Relaxed structures: Pt5InP

In Pt5InP, one In atom in 4 was replaced by Al, Zn or Ag. All runs used one cell of 28 atoms, in which the atoms and the lattice relaxed.

Al substituting for In in Pt5InP (P4/mmm), 1 in 4, relaxed in PBE (VASP):
{"group": "I4/mmm", "cell": {"a": 7.962, "c": 14.07}, "sites": [["Al", "2a", 0, 0, 0], ["In", "2b", 0, 0, 0.5], ["In", "4c", 0, 0.5, 0], ["P", "8f", 0.25, 0.25, 0.25], ["Pt", "8h", 0.2412, 0.2412, 0], ["Pt", "16n", 0, 0.2466, 0.148], ["Pt", "16n", 0, 0.2506, 0.352]]}

Zn substituting for In in Pt5InP (P4/mmm), 1 in 4, relaxed in PBE (VASP):
{"group": "I4/mmm", "cell": {"a": 7.952, "c": 14.113}, "sites": [["In", "2b", 0, 0, 0.5], ["In", "4c", 0, 0.5, 0], ["P", "8f", 0.25, 0.25, 0.25], ["Pt", "8h", 0.245, 0.245, 0], ["Pt", "16n", 0, 0.2473, 0.1479], ["Pt", "16n", 0, 0.2505, 0.3516], ["Zn", "2a", 0, 0, 0]]}

Ag substituting for In in Pt5InP (P4/mmm), 1 in 4, relaxed in PBE (VASP):
{"group": "I4/mmm", "cell": {"a": 7.95, "c": 14.234}, "sites": [["Ag", "2b", 0, 0, 0.5], ["In", "2a", 0, 0, 0], ["In", "4c", 0, 0.5, 0], ["P", "8f", 0.25, 0.25, 0.25], ["Pt", "8h", 0.2492, 0.2492, 0], ["Pt", "16n", 0, 0.2491, 0.3509], ["Pt", "16n", 0, 0.2506, 0.1494]]}
